Relaxed structures: MnFePdNi5

Biaxial strain was applied to MnFePdNi5 in the (100) plane. Positive strain is tensile. Indices refer to the conventional cell of the ordered crystal (P4/mmm). The atoms and the rest of the lattice relaxed, so that the only stress is the imposed one.

MnFePdNi5 (P4/mmm), -1.6% biaxial strain in the (100) plane, spin-polarized, relaxed in PBEsol (VASP):
{"group": "Pmmm", "cell": {"a": 3.523, "b": 3.643, "c": 6.965}, "sites": [["Fe", "1c", 0, 0, 0.5], ["Mn", "1a", 0, 0, 0], ["Ni", "1h", 0.5, 0.5, 0.5], ["Ni", "2r", 0, 0.5, 0.2648], ["Ni", "2s", 0.5, 0, 0.2639], ["Pd", "1f", 0.5, 0.5, 0]]}

MnFePdNi5 (P4/mmm), -0.8% biaxial strain in the (100) plane, spin-polarized, relaxed in PBEsol (VASP):
{"group": "Pmmm", "cell": {"a": 3.552, "b": 3.611, "c": 7.022}, "sites": [["Fe", "1c", 0, 0, 0.5], ["Mn", "1a", 0, 0, 0], ["Ni", "1h", 0.5, 0.5, 0.5], ["Ni", "2r", 0, 0.5, 0.2646], ["Ni", "2s", 0.5, 0, 0.2641], ["Pd", "1f", 0.5, 0.5, 0]]}

MnFePdNi5 (P4/mmm), +0.8% biaxial strain in the (100) plane, spin-polarized, relaxed in PBEsol (VASP):
{"group": "Pmmm", "cell": {"a": 3.549, "b": 3.609, "c": 7.135}, "sites": [["Fe", "1c", 0, 0, 0.5], ["Mn", "1a", 0, 0, 0], ["Ni", "1h", 0.5, 0.5, 0.5], ["Ni", "2r", 0, 0.5, 0.2647], ["Ni", "2s", 0.5, 0, 0.2643], ["Pd", "1f", 0.5, 0.5, 0]]}

MnFePdNi5 (P4/mmm), +1.6% biaxial strain in the (100) plane, spin-polarized, relaxed in PBEsol (VASP):
{"group": "Pmmm", "cell": {"a": 3.517, "b": 3.638, "c": 7.192}, "sites": [["Fe", "1c", 0, 0, 0.5], ["Mn", "1a", 0, 0, 0], ["Ni", "1h", 0.5, 0.5, 0.5], ["Ni", "2r", 0, 0.5, 0.2649], ["Ni", "2s", 0.5, 0, 0.2641], ["Pd", "1f", 0.5, 0.5, 0]]}

MnFePdNi5 (P4/mmm), +1.6% biaxial strain in the (100) plane, other dimensions held, spin-polarized, relaxed in PBEsol (VASP):
{"group": "Pmmm", "cell": {"a": 3.58, "b": 3.638, "c": 7.192}, "sites": [["Fe", "1c", 0, 0, 0.5], ["Mn", "1a", 0, 0, 0], ["Ni", "1h", 0.5, 0.5, 0.5], ["Ni", "2r", 0, 0.5, 0.2651], ["Ni", "2s", 0.5, 0, 0.2648], ["Pd", "1f", 0.5, 0.5, 0]]}
